Relaxed structures: MgZnO2

Biaxial strain was applied to MgZnO2 in the (001) plane. Positive strain is tensile. The atoms and the rest of the lattice relaxed, so that the only stress is the imposed one.

MgZnO2 (I41/amd), -0.75% biaxial strain in the (001) plane, relaxed in r2SCAN (VASP):
{"group": "I4_1/amd", "origin": 2, "cell": {"a": 4.196, "c": 8.58}, "sites": [["Mg", "4b", 0, 0.25, 0.375], ["O", "8e", 0, 0.25, 0.1303], ["Zn", "4a", 0, 0.25, 0.875]]}

MgZnO2 (I41/amd), -0.75% biaxial strain in the (001) plane, relaxed in PBEsol (Quantum ESPRESSO):
{"group": "I4_1/amd", "origin": 2, "cell": {"a": 4.203, "c": 8.572}, "sites": [["Mg", "4b", 0, 0.25, 0.375], ["O", "8e", 0, 0.25, 0.1292], ["Zn", "4a", 0, 0.25, 0.875]]}

MgZnO2 (I41/amd), -0.75% biaxial strain in the (001) plane, relaxed in WC (SIESTA):
{"group": "I4_1/amd", "origin": 2, "cell": {"a": 4.217, "c": 8.572}, "sites": [["Mg", "4b", 0, 0.25, 0.375], ["O", "8e", 0, 0.25, 0.1281], ["Zn", "4a", 0, 0.25, 0.875]]}

MgZnO2 (I41/amd), -1.5% biaxial strain in the (001) plane, relaxed in r2SCAN (VASP):
{"group": "I4_1/amd", "origin": 2, "cell": {"a": 4.164, "c": 8.647}, "sites": [["Mg", "4b", 0, 0.25, 0.375], ["O", "8e", 0, 0.25, 0.131], ["Zn", "4a", 0, 0.25, 0.875]]}

MgZnO2 (I41/amd), -1.5% biaxial strain in the (001) plane, relaxed in PBEsol (Quantum ESPRESSO):
{"group": "I4_1/amd", "origin": 2, "cell": {"a": 4.171, "c": 8.64}, "sites": [["Mg", "4b", 0, 0.25, 0.375], ["O", "8e", 0, 0.25, 0.13], ["Zn", "4a", 0, 0.25, 0.875]]}

MgZnO2 (I41/amd), -1.5% biaxial strain in the (001) plane, relaxed in WC (SIESTA):
{"group": "I4_1/amd", "origin": 2, "cell": {"a": 4.185, "c": 8.622}, "sites": [["Mg", "4b", 0, 0.25, 0.375], ["O", "8e", 0, 0.25, 0.1286], ["Zn", "4a", 0, 0.25, 0.875]]}

MgZnO2 (I41/amd), -2.25% biaxial strain in the (001) plane, relaxed in r2SCAN (VASP):
{"group": "I4_1/amd", "origin": 2, "cell": {"a": 4.133, "c": 8.717}, "sites": [["Mg", "4b", 0, 0.25, 0.375], ["O", "8e", 0, 0.25, 0.1318], ["Zn", "4a", 0, 0.25, 0.875]]}

MgZnO2 (I41/amd), -2.25% biaxial strain in the (001) plane, relaxed in PBEsol (Quantum ESPRESSO):
{"group": "I4_1/amd", "origin": 2, "cell": {"a": 4.14, "c": 8.712}, "sites": [["Mg", "4b", 0, 0.25, 0.375], ["O", "8e", 0, 0.25, 0.1308], ["Zn", "4a", 0, 0.25, 0.875]]}

MgZnO2 (I41/amd), -2.25% biaxial strain in the (001) plane, relaxed in WC (SIESTA):
{"group": "I4_1/amd", "origin": 2, "cell": {"a": 4.153, "c": 8.687}, "sites": [["Mg", "4b", 0, 0.25, 0.375], ["O", "8e", 0, 0.25, 0.1293], ["Zn", "4a", 0, 0.25, 0.875]]}

MgZnO2 (I41/amd), -2.25% biaxial strain in the (001) plane, other dimensions held, relaxed in r2SCAN (VASP):
{"group": "I4_1/amd", "origin": 2, "cell": {"a": 4.133, "c": 8.516}, "sites": [["Mg", "4b", 0, 0.25, 0.375], ["O", "8e", 0, 0.25, 0.1308], ["Zn", "4a", 0, 0.25, 0.875]]}

MgZnO2 (I41/amd), -2.25% biaxial strain in the (001) plane, other dimensions held, relaxed in PBEsol (Quantum ESPRESSO):
{"group": "I4_1/amd", "origin": 2, "cell": {"a": 4.14, "c": 8.507}, "sites": [["Mg", "4b", 0, 0.25, 0.375], ["O", "8e", 0, 0.25, 0.1299], ["Zn", "4a", 0, 0.25, 0.875]]}

MgZnO2 (I41/amd), -2.25% biaxial strain in the (001) plane, other dimensions held, relaxed in WC (SIESTA):
{"group": "I4_1/amd", "origin": 2, "cell": {"a": 4.153, "c": 8.516}, "sites": [["Mg", "4b", 0, 0.25, 0.375], ["O", "8e", 0, 0.25, 0.1288], ["Zn", "4a", 0, 0.25, 0.875]]}
